Relaxed structures: ScTaSn2

In ScTaSn2, every Sn atom was replaced by Al, Ga, In or Pb. Each began in the structure of ScTaSn2, and the atoms and the lattice relaxed within its symmetry.

ScTaGa2 (Pmn21), held on the lattice of ScTaSn2, relaxed in PBEsol (VASP):
{"group": "Pmn2_1", "cell": {"a": 4.209, "b": 7.297, "c": 5.517}, "sites": [["Ga", "2a", 0, 0.2244, 0.853], ["Ga", "2a", 0, 0.6819, 0.6465], ["Sc", "2a", 0, 0.0828, 0.3728], ["Ta", "2a", 0, 0.5675, 0.1277]]}
